Relaxed structures: HfO2

Films of HfO2 with (001) faces were cut to different thicknesses. Each has the bulk's composition, and bare surfaces. The in-plane lattice was held at the bulk's, and all atoms relaxed.

HfO2 (I41/amd), relaxed in PBE (GPAW):
{"group": "I4_1/amd", "origin": 2, "cell": {"a": 4.03, "c": 10.619}, "sites": [["Hf", "4b", 0, 0.25, 0.375], ["O", "8e", 0, 0.25, 0.1729]]}

The (001) surface of HfO2 (I41/amd), 5.3 Å film, relaxed in PBE (GPAW):
6
Lattice="4.0297 0 0 0 4.0297 0 0 0 16.6602" pbc="T T F"
O 0 0 6.493
Hf 0 2.015 7.05
O 2.015 2.015 7.548
O 0 2.015 9.113
Hf 2.015 2.015 9.61
O 2.015 0 10.167

The (001) surface of HfO2 (I41/amd), 7.9 Å film, relaxed in PBE (GPAW):
9
Lattice="4.0297 0 0 0 4.0297 0 0 0 19.3047" pbc="T T F"
O 0 0 6.502
Hf 0 2.015 7.045
O 2.015 2.015 7.529
O 0 2.015 9.127
Hf 2.015 2.015 9.652
O 2.015 0 10.178
O 2.015 2.015 11.776
Hf 2.015 0 12.26
O 0 0 12.803

The (001) surface of HfO2 (I41/amd), 10.6 Å film, relaxed in PBE (GPAW):
12
Lattice="4.0297 0 0 0 4.0297 0 0 0 21.9491" pbc="T T F"
O 0 0 6.495
Hf 0 2.015 7.039
O 2.015 2.015 7.52
O 0 2.015 9.123
Hf 2.015 2.015 9.64
O 2.015 0 10.16
O 2.015 2.015 11.789
Hf 2.015 0 12.31
O 0 0 12.826
O 2.015 0 14.429
Hf 0 0 14.911
O 0 2.015 15.454

The (001) surface of HfO2 (I41/amd), 13.2 Å film, relaxed in PBE (GPAW):
15
Lattice="4.0297 0 0 0 4.0297 0 0 0 24.5936" pbc="T T F"
O 0 0 6.489
Hf 0 2.015 7.033
O 2.015 2.015 7.516
O 0 2.015 9.117
Hf 2.015 2.015 9.634
O 2.015 0 10.152
O 2.015 2.015 11.787
Hf 2.015 0 12.297
O 0 0 12.807
O 2.015 0 14.441
Hf 0 0 14.959
O 0 2.015 15.477
O 0 0 17.078
Hf 0 2.015 17.56
O 2.015 2.015 18.104
